Relaxed structures: InGaAsSb

Films of InGaAsSb with (11-20) faces were cut to different thicknesses. Each has the bulk's composition, and bare surfaces. Indices refer to the conventional cell of the ordered crystal (R3m). The in-plane lattice was held at the bulk's, and all atoms relaxed.

InGaAsSb (R3m), relaxed in PBE (GPAW):
{"group": "R3m", "cell": {"a": 4.379, "c": 21.45}, "sites": [["As", "3a", 0, 0, 0.1209], ["Ga", "3a", 0, 0, 0.0043], ["In", "3a", 0, 0, 0.4957], ["Sb", "3a", 0, 0, 0.6291]]}

The (11-20) surface of InGaAsSb (R3m), 4.4 Å film, relaxed in PBE (GPAW):
8
Lattice="7.584 0 0 -2.5288 7.1512 0 0 0 15.1896" pbc="T T F"
Sb -1.171 6.068 6.175
As 4.075 2.606 6.253
In 3.665 0.192 7.28
Ga 6.07 3.649 7.275
Ga 7.334 0.073 7.914
In 2.4 3.767 7.909
As 2.81 6.182 8.936
Sb 0.094 2.493 9.015

The (11-20) surface of InGaAsSb (R3m), 6.6 Å film, relaxed in PBE (GPAW):
12
Lattice="7.584 0 0 -2.5288 7.1512 0 0 0 17.3793" pbc="T T F"
Sb -1.404 6.238 6.227
As 3.869 2.745 6.266
In 3.682 0.17 6.897
Ga 6.051 3.668 6.93
Sb 0.122 2.499 8.69
In 2.855 3.462 8.69
As 2.791 6.171 8.69
Ga -2.363 6.921 8.69
Ga 6.051 3.668 10.449
In 3.682 0.17 10.482
As 3.869 2.745 11.113
Sb -1.404 6.238 11.153

The (11-20) surface of InGaAsSb (R3m), 8.8 Å film, relaxed in PBE (GPAW):
16
Lattice="7.584 0 0 -2.5288 7.1512 0 0 0 19.5689" pbc="T T F"
As 3.873 2.737 6.244
Sb -1.395 6.233 6.183
In 3.619 0.208 7.032
Ga 6.004 3.704 7.018
In 2.748 3.531 8.549
Ga -2.471 7.006 8.537
Sb 0.05 2.551 8.771
As 2.736 6.212 8.764
As 4 2.636 10.805
Sb -1.215 6.126 10.798
Ga -1.206 3.43 11.032
In 1.484 7.106 11.02
In 2.355 3.784 12.537
Ga 7.268 0.128 12.551
As 2.609 6.313 13.325
Sb -0.131 2.657 13.386
